Computed properties of CaBNO5 (P3121)

CaBNO5 was derived from CaBPO5 (P3121) by replacing P by N.

Method
VASP relaxed the cell in r2SCAN, with PBE PAW potentials (B, N, O, Ca_sv), a 520 eV cutoff, Gaussian smearing of 0.02 eV. That geometry also served for the hybrid HSE06 (VASP). A copy was also relaxed with PBEsol (VASP).

Computing times, on virtual CPUs of a shared Intel Xeon server
Method | k-points | One run
r2SCAN (VASP) | 4×4×3 | 5.3 min on 1 CPU
PBEsol (VASP) | 4×4×3 | 3.4 min on 1 CPU
LAK (VASP) | 4×4×3 | 8.1 min on 1 CPU
mTASK (VASP) | 4×4×3 | 40 min on 1 CPU
r2SCAN0 (VASP) | 2×2×2 | 3.2 min on 16 CPUs
HSE06 (VASP) | 2×2×2 | 2.1 min on 16 CPUs
HSE06+BSE (VASP) | 4×4×3 | 24 min on 16 CPUs
One run is the wall time to compute the 24-atom cell from scratch, at fixed geometry with those k-points, plus any analysis of its bands, orbitals and charges, which differs between methods. The time of a method with +BSE in its name includes its semilocal bands and screening, but not the run whose gap it borrows.

A machine-learned potential finds that this structure, once disturbed, distorts and gains at least 175 meV per atom.

Properties
Property | Method and value
Band gap (eV) | r2SCAN gives 3.72, HSE06 gives 5.25, PBEsol gives 3.08
Formation energy (eV/atom) | r2SCAN gives −1.694, PBEsol gives −1.695
Volume per atom (Å³) | r2SCAN gives 9.81, PBEsol gives 9.76
Harmonic-mean electron mass (m_e) | r2SCAN gives 1.555, PBEsol gives 1.736

In r2SCAN the gap is direct; the valence edge is mainly O p; the conduction edge is mainly O p and N p. Excitons were added by the Bethe-Salpeter equation (HSE06+BSE, in VASP), on r2SCAN bands moved rigidly to the gap of HSE06. In tests, such excitons' binding energies lay 10 to 90% above those of published calculations. The ions are held still. In a polar crystal their screening weakens the real binding, at times severalfold if it is well under 1 eV. The equation's k-mesh and limited bands can put its refractive index 5% off, or 10% near the absorption edge. HSE06's gap is often 1 to 3 eV too narrow in a wide-gap crystal, and about 1 eV in a thin film, which puts the excitons too low by as much, and an index up to 15% too high. In HSE06+BSE, the lowest direct exciton's binding energy is 1.47 eV and the mean refractive index at 589 nm is 1.87. The binding energy counts from the smallest direct gap, and that exciton is dark or weak.

Stability
At 0 K, the machine-learned potential SevenNet-l3i5 finds it unstable, with imaginary vibration at the zone centre (down to 93i cm⁻¹).

Structure
data_CaBNO5
_symmetry_space_group_name_H-M 'P3121'
_symmetry_Int_Tables_number 152
_cell_length_a 6.441
_cell_length_b 6.441
_cell_length_c 6.554
_cell_angle_alpha 90
_cell_angle_beta 90
_cell_angle_gamma 120
loop_
_atom_site_label
_atom_site_fract_x
_atom_site_fract_y
_atom_site_fract_z
B1 0.1016 0.1016 0
O1 0 0.9389 0.1667
O2 0.1205 0.5749 0.3018
O3 0.1693 0.3566 0.0455
N1 0 0.4172 0.1667
Ca1 0.3847 0 0.3333